Relaxed structures: AgCu2In5

Biaxial strain was applied to AgCu2In5 in the (001) plane. Positive strain is tensile. Indices refer to the conventional cell of the ordered crystal (Cm). The atoms and the rest of the lattice relaxed, so that the only stress is the imposed one.

AgCu2In5 (Cm), relaxed in PBEsol:
{"group": "Cm", "cell": {"a": 9.519, "b": 3.108, "c": 11.038, "beta": 102.48}, "sites": [["Ag", "2a", 0.0225, 0, 0.5362], ["Cu", "2a", 0.0197, 0.5, 0.742], ["Cu", "2a", 0.2136, 0, 0.8642], ["In", "2a", 0.0071, 0.5, 0.2568], ["In", "2a", 0.2318, 0.5, 0.0923], ["In", "2a", 0.2731, 0.5, 0.6654], ["In", "2a", 0.2741, 0, 0.4085], ["In", "2a", 0.4582, 0.5, 0.9347]]}

AgCu2In5 (Cm), relaxed in HSE12:
{"group": "Cm", "cell": {"a": 9.556, "b": 3.21, "c": 11.094, "beta": 102.21}, "sites": [["Ag", "2a", 0.0198, 0, 0.5368], ["Cu", "2a", 0.0168, 0.5, 0.7431], ["Cu", "2a", 0.2174, 0, 0.8637], ["In", "2a", 0.0074, 0.5, 0.2571], ["In", "2a", 0.234, 0.5, 0.0924], ["In", "2a", 0.2708, 0.5, 0.6642], ["In", "2a", 0.2726, 0, 0.4069], ["In", "2a", 0.4612, 0.5, 0.9358]]}

AgCu2In5 (Cm), -0.8% biaxial strain in the (001) plane, relaxed in r2SCAN:
{"group": "Cm", "cell": {"a": 9.32, "b": 3.137, "c": 11.487, "beta": 101.65}, "sites": [["Ag", "2a", 0.0213, 0, 0.544], ["Cu", "2a", 0.0188, 0.5, 0.7452], ["Cu", "2a", 0.2165, 0, 0.8585], ["In", "2a", 0.0066, 0.5, 0.2578], ["In", "2a", 0.2317, 0.5, 0.0872], ["In", "2a", 0.2721, 0, 0.4118], ["In", "2a", 0.2735, 0.5, 0.6656], ["In", "2a", 0.4593, 0.5, 0.9301]]}

AgCu2In5 (Cm), -0.8% biaxial strain in the (001) plane, relaxed in PBEsol:
{"group": "Cm", "cell": {"a": 9.445, "b": 3.083, "c": 11.148, "beta": 102.14}, "sites": [["Ag", "2a", 0.0226, 0, 0.5375], ["Cu", "2a", 0.02, 0.5, 0.7425], ["Cu", "2a", 0.2142, 0, 0.8637], ["In", "2a", 0.0064, 0.5, 0.2564], ["In", "2a", 0.2311, 0.5, 0.0918], ["In", "2a", 0.2734, 0, 0.4086], ["In", "2a", 0.2739, 0.5, 0.6656], ["In", "2a", 0.4583, 0.5, 0.934]]}

AgCu2In5 (Cm), -0.8% biaxial strain in the (001) plane, relaxed in HSE06:
{"group": "Cm", "cell": {"a": 9.477, "b": 3.191, "c": 11.222, "beta": 102.1}, "sites": [["Ag", "2a", 0.0197, 0, 0.5379], ["Cu", "2a", 0.0177, 0.5, 0.7436], ["Cu", "2a", 0.2179, 0, 0.8632], ["In", "2a", 0.0062, 0.5, 0.2565], ["In", "2a", 0.2339, 0.5, 0.092], ["In", "2a", 0.2716, 0.5, 0.6644], ["In", "2a", 0.2716, 0, 0.4072], ["In", "2a", 0.4615, 0.5, 0.9351]]}

AgCu2In5 (Cm), -0.8% biaxial strain in the (001) plane, relaxed in HSE12:
{"group": "Cm", "cell": {"a": 9.48, "b": 3.184, "c": 11.176, "beta": 102.03}, "sites": [["Ag", "2a", 0.0195, 0, 0.537], ["Cu", "2a", 0.0169, 0.5, 0.7434], ["Cu", "2a", 0.2181, 0, 0.8637], ["In", "2a", 0.0067, 0.5, 0.2568], ["In", "2a", 0.2342, 0.5, 0.0924], ["In", "2a", 0.2711, 0.5, 0.6642], ["In", "2a", 0.2717, 0, 0.4068], ["In", "2a", 0.4617, 0.5, 0.9357]]}

AgCu2In5 (Cm), -1.6% biaxial strain in the (001) plane, relaxed in r2SCAN:
{"group": "Cm", "cell": {"a": 9.244, "b": 3.111, "c": 11.685, "beta": 101.04}, "sites": [["Ag", "2a", 0.0221, 0, 0.5458], ["Cu", "2a", 0.0182, 0.5, 0.7459], ["Cu", "2a", 0.2171, 0, 0.856], ["In", "2a", 0.0061, 0.5, 0.2577], ["In", "2a", 0.2307, 0.5, 0.0859], ["In", "2a", 0.2717, 0, 0.4131], ["In", "2a", 0.2742, 0.5, 0.6662], ["In", "2a", 0.4598, 0.5, 0.9295]]}

AgCu2In5 (Cm), -1.6% biaxial strain in the (001) plane, relaxed in PBEsol:
{"group": "Cm", "cell": {"a": 9.369, "b": 3.058, "c": 11.288, "beta": 101.63}, "sites": [["Ag", "2a", 0.023, 0, 0.5392], ["Cu", "2a", 0.0202, 0.5, 0.7429], ["Cu", "2a", 0.2147, 0, 0.8624], ["In", "2a", 0.0059, 0.5, 0.2563], ["In", "2a", 0.2302, 0.5, 0.0909], ["In", "2a", 0.2728, 0, 0.4093], ["In", "2a", 0.2748, 0.5, 0.6659], ["In", "2a", 0.4584, 0.5, 0.9331]]}

AgCu2In5 (Cm), -1.6% biaxial strain in the (001) plane, relaxed in HSE06:
{"group": "Cm", "cell": {"a": 9.4, "b": 3.165, "c": 11.372, "beta": 101.96}, "sites": [["Ag", "2a", 0.0197, 0, 0.5396], ["Cu", "2a", 0.018, 0.5, 0.7444], ["Cu", "2a", 0.2188, 0, 0.8622], ["In", "2a", 0.0053, 0.5, 0.2564], ["In", "2a", 0.2335, 0.5, 0.0908], ["In", "2a", 0.2706, 0, 0.408], ["In", "2a", 0.2721, 0.5, 0.6643], ["In", "2a", 0.4621, 0.5, 0.9344]]}

AgCu2In5 (Cm), -1.6% biaxial strain in the (001) plane, relaxed in HSE12:
{"group": "Cm", "cell": {"a": 9.403, "b": 3.159, "c": 11.324, "beta": 101.97}, "sites": [["Ag", "2a", 0.0191, 0, 0.5385], ["Cu", "2a", 0.0172, 0.5, 0.7441], ["Cu", "2a", 0.2194, 0, 0.8626], ["In", "2a", 0.0057, 0.5, 0.2568], ["In", "2a", 0.2342, 0.5, 0.0913], ["In", "2a", 0.2704, 0, 0.4077], ["In", "2a", 0.2713, 0.5, 0.6639], ["In", "2a", 0.4628, 0.5, 0.9351]]}

AgCu2In5 (Cm), -2.4% biaxial strain in the (001) plane, relaxed in r2SCAN:
{"group": "Cm", "cell": {"a": 9.169, "b": 3.086, "c": 11.816, "beta": 100.56}, "sites": [["Ag", "2a", 0.0225, 0, 0.5463], ["Cu", "2a", 0.0176, 0.5, 0.7464], ["Cu", "2a", 0.218, 0, 0.8543], ["In", "2a", 0.0054, 0.5, 0.2575], ["In", "2a", 0.2304, 0.5, 0.0857], ["In", "2a", 0.2711, 0, 0.4134], ["In", "2a", 0.2743, 0.5, 0.6665], ["In", "2a", 0.4606, 0.5, 0.9298]]}

AgCu2In5 (Cm), -2.4% biaxial strain in the (001) plane, relaxed in PBEsol:
{"group": "Cm", "cell": {"a": 9.293, "b": 3.033, "c": 11.466, "beta": 101.07}, "sites": [["Ag", "2a", 0.0235, 0, 0.5412], ["Cu", "2a", 0.0203, 0.5, 0.7432], ["Cu", "2a", 0.2151, 0, 0.8607], ["In", "2a", 0.0054, 0.5, 0.2566], ["In", "2a", 0.2295, 0.5, 0.0897], ["In", "2a", 0.2721, 0, 0.4103], ["In", "2a", 0.2757, 0.5, 0.6664], ["In", "2a", 0.4585, 0.5, 0.9319]]}

AgCu2In5 (Cm), -2.4% biaxial strain in the (001) plane, relaxed in HSE06:
{"group": "Cm", "cell": {"a": 9.323, "b": 3.14, "c": 11.501, "beta": 101.65}, "sites": [["Ag", "2a", 0.0195, 0, 0.5405], ["Cu", "2a", 0.0175, 0.5, 0.745], ["Cu", "2a", 0.2199, 0, 0.8609], ["In", "2a", 0.0044, 0.5, 0.256], ["In", "2a", 0.2337, 0.5, 0.0901], ["In", "2a", 0.2696, 0, 0.4084], ["In", "2a", 0.2721, 0.5, 0.6645], ["In", "2a", 0.4631, 0.5, 0.9345]]}

AgCu2In5 (Cm), -2.4% biaxial strain in the (001) plane, relaxed in HSE12:
{"group": "Cm", "cell": {"a": 9.326, "b": 3.133, "c": 11.468, "beta": 101.82}, "sites": [["Ag", "2a", 0.0192, 0, 0.5399], ["Cu", "2a", 0.0171, 0.5, 0.7448], ["Cu", "2a", 0.2201, 0, 0.8616], ["In", "2a", 0.0048, 0.5, 0.2564], ["In", "2a", 0.2341, 0.5, 0.0904], ["In", "2a", 0.2696, 0, 0.4081], ["In", "2a", 0.2716, 0.5, 0.664], ["In", "2a", 0.4634, 0.5, 0.9348]]}

AgCu2In5 (Cm), -2.4% biaxial strain in the (001) plane, other dimensions held, relaxed in r2SCAN:
{"group": "Cm", "cell": {"a": 9.169, "b": 3.086, "c": 11.347, "beta": 101.84}, "sites": [["Ag", "2a", 0.0201, 0, 0.5405], ["Cu", "2a", 0.0183, 0.5, 0.7456], ["Cu", "2a", 0.2191, 0, 0.8602], ["In", "2a", 0.0047, 0.5, 0.2563], ["In", "2a", 0.233, 0.5, 0.0898], ["In", "2a", 0.2696, 0, 0.4092], ["In", "2a", 0.273, 0.5, 0.6647], ["In", "2a", 0.4621, 0.5, 0.9335]]}

AgCu2In5 (Cm), -2.4% biaxial strain in the (001) plane, other dimensions held, relaxed in PBEsol:
{"group": "Cm", "cell": {"a": 9.293, "b": 3.033, "c": 11.024, "beta": 102.18}, "sites": [["Ag", "2a", 0.022, 0, 0.5346], ["Cu", "2a", 0.0197, 0.5, 0.7427], ["Cu", "2a", 0.2162, 0, 0.8651], ["In", "2a", 0.005, 0.5, 0.2555], ["In", "2a", 0.2316, 0.5, 0.094], ["In", "2a", 0.2715, 0, 0.4067], ["In", "2a", 0.2739, 0.5, 0.6649], ["In", "2a", 0.4601, 0.5, 0.9366]]}

AgCu2In5 (Cm), -2.4% biaxial strain in the (001) plane, other dimensions held, relaxed in HSE06:
{"group": "Cm", "cell": {"a": 9.324, "b": 3.14, "c": 11.127, "beta": 102.01}, "sites": [["Ag", "2a", 0.0189, 0, 0.5356], ["Cu", "2a", 0.0171, 0.5, 0.7442], ["Cu", "2a", 0.22, 0, 0.8639], ["In", "2a", 0.0048, 0.5, 0.2556], ["In", "2a", 0.2346, 0.5, 0.0936], ["In", "2a", 0.2696, 0, 0.406], ["In", "2a", 0.2713, 0.5, 0.6636], ["In", "2a", 0.4636, 0.5, 0.9376]]}

AgCu2In5 (Cm), -2.4% biaxial strain in the (001) plane, other dimensions held, relaxed in HSE12:
{"group": "Cm", "cell": {"a": 9.327, "b": 3.133, "c": 11.084, "beta": 101.92}, "sites": [["Ag", "2a", 0.0188, 0, 0.5349], ["Cu", "2a", 0.0167, 0.5, 0.744], ["Cu", "2a", 0.22, 0, 0.8643], ["In", "2a", 0.0053, 0.5, 0.2559], ["In", "2a", 0.2348, 0.5, 0.0938], ["In", "2a", 0.2699, 0, 0.4056], ["In", "2a", 0.271, 0.5, 0.6634], ["In", "2a", 0.4636, 0.5, 0.9381]]}
